Ag2GaBTe4 (I-4)

Ag2GaBTe4 was built from Ag2GaBSe4 (I-4) by replacing Se by Te.

The geometry is from PBEsol (our DFT code, 420 eV cutoff) under symmetry constraints. Single-point runs followed with the hybrid HSE06 (VASP). Values from the machine-learned potential PET-OMAD-S+D3(BJ) and r2SCAN (our DFT code) follow a separate relaxation.

Computing times, on virtual CPUs of a shared Intel Xeon server
Method | k-points | One run
PBEsol (our DFT code) | 6×6×6 | 3.2 min on 1 CPU
r2SCAN (our DFT code) | 6×6×6 | 2.8 min on 1 CPU
HSE06 (VASP) | 3×3×3 | not given
HSE12s (our DFT code) | 3×3×3 | 3 min on 1 CPU
PET-OMAD-S+D3(BJ) | n/a | under 1 s on 1 CPU
One run is the wall time to compute the 8-atom cell from scratch, at fixed geometry with those k-points, plus any analysis of its bands, orbitals and charges, which differs between methods.

Spin-orbit coupling is left out of the properties listed below, though the crystal holds Te.

The crystal is tetragonal (I-4). Its primitive cell in POSCAR format:
Ag2GaBTe4
1.0
-3.057 3.057 5.6928
3.057 -3.057 5.6928
3.057 3.057 -5.6928
B Ga Te Ag
1 1 4 2
Direct
0.75 0.25 0.5
0.5 0.5 0
0.4243 0.9138 0.0655
0.0862 0.1517 0.5104
0.8483 0.3588 0.9345
0.6412 0.5757 0.4896
0 0 0
0.25 0.75 0.5

Ga has 4 Te at 2.64 Å; Ag has 4 Te at 2.71 to 2.77 Å; B has 4 Te at 2.28 Å.

Property | Method and value
Band gap (eV) | PBEsol gives 0.75, HSE06 gives 1.68, r2SCAN gives 1.12
Formation energy (eV/atom) | PBEsol gives −0.013, PET-OMAD-S+D3(BJ) gives 0.074, r2SCAN gives −0.098
Volume per atom (Å³) | PBEsol gives 26.60, PET-OMAD-S+D3(BJ) gives 25.84, r2SCAN gives 27.45
Bulk modulus (GPa) | PET-OMAD-S+D3(BJ) gives 61, r2SCAN gives 53
Harmonic-mean electron mass (m_e) | r2SCAN gives 0.104
Harmonic-mean hole mass (m_e) | r2SCAN gives 0.23

In PBEsol the gap is direct; the valence edge is mainly Te p.

At 0 K, PBEsol finds no imaginary vibration at the zone centre.